Crystal record: EuInAlO4 (C2)

The starting structure is that of BaGaAlO4 (C2), with Ba replaced by Eu, Ga replaced by Al, and Al replaced by In.

VASP relaxed the atoms and the lattice in PBE+U, with PBE PAW potentials (O, Al, In_d, Eu), a 520 eV cutoff, Gaussian smearing of 0.05 eV, U = 6 eV on Eu f and 5×5×3 k-points along the computed cell's own vectors. The spins are collinear and spin–orbit coupling is left out, so no moment has an orbital part. An atom's moment is the part within a sphere round it, so the atoms' moments needn't add up to the cell's. In a test, a search of spin orders like the one below ended with antiparallel spins for three in four known antiferromagnets, and with parallel ones for seven in eight ferromagnets.

Computing times, on virtual CPUs of a shared Intel Xeon server
Method | k-points | Work | Runs | Total CPU time
PBE+U (VASP) | 5×5×3 | 1 cell of 14 atoms, relaxed | 10 | 27 h
A total includes any relaxation, mostly from another method's geometry, and further runs for band edges, spin states, other properties or references, whose cells and meshes can differ.

A machine-learned potential finds that the relaxed structure, once disturbed, distorts and gains about 41 meV per atom or more. The PBE+U formation energy is against the pure elements, each relaxed by the same method. It includes the fitted corrections of Wang et al. (2021) that the Materials Project uses: −0.687 eV for each O. In a test on known compounds, such values lay typically 0.05 eV per atom from measured enthalpies, and over 0.18 in one case of ten. It doesn't show whether the crystal is stable against other compounds.

The crystal is monoclinic, C2 (No. 5), with a = 9.377 Å, b = 5.526 Å, c = 8.991 Å, β = 95.5°. These and the sites are of the conventional cell, and the computed one has 14 atoms.

Element | Site | Position | Spin moment in PBE+U (μB)
O | 4c | 0.3179, 0.1433, 0.2758 | −0.01
O | 2b | 0, 0.3497, 1/2 | −0.01
O | 4c | 0.3033, 0.2593, 0.5646 | −0.01
O | 2a | 0, 0.7196, 0 | −0.01
O | 4c | 0.3473, 0.6520, 0.0664 | −0.01
Al | 4c | 0.1700, 0.4947, 0.5467 | 0.00
In | 4c | 0.3297, 0.0180, 0.0603 | 0.00
Eu | 4c | 0.0002, 0.9706, 0.2653 | 6.74

Property | Method and value
Net spin moment of the 14-atom cell | PBE+U gives 14.00 μB
Formation energy | PBE+U gives −2.745 eV/atom
Volume | PBE+U gives 16.56 Å³ per atom

In PBE+U the state given has parallel spins, and a gap at the computed k-points. Its spins started with sizes of 7 μB on Eu. The crystal was first relaxed from a start with parallel spins, and two other patterns of signs were then tried at that geometry. The first state is the one given. The nearest other had antiparallel spins that cancel, and lay within 1 meV per atom of Eu of it, above or below. So small a difference leaves the true order open. The relaxation kept the symmetry of the atoms and their starting spins. Any distortions of under 0.02 Å were then averaged out.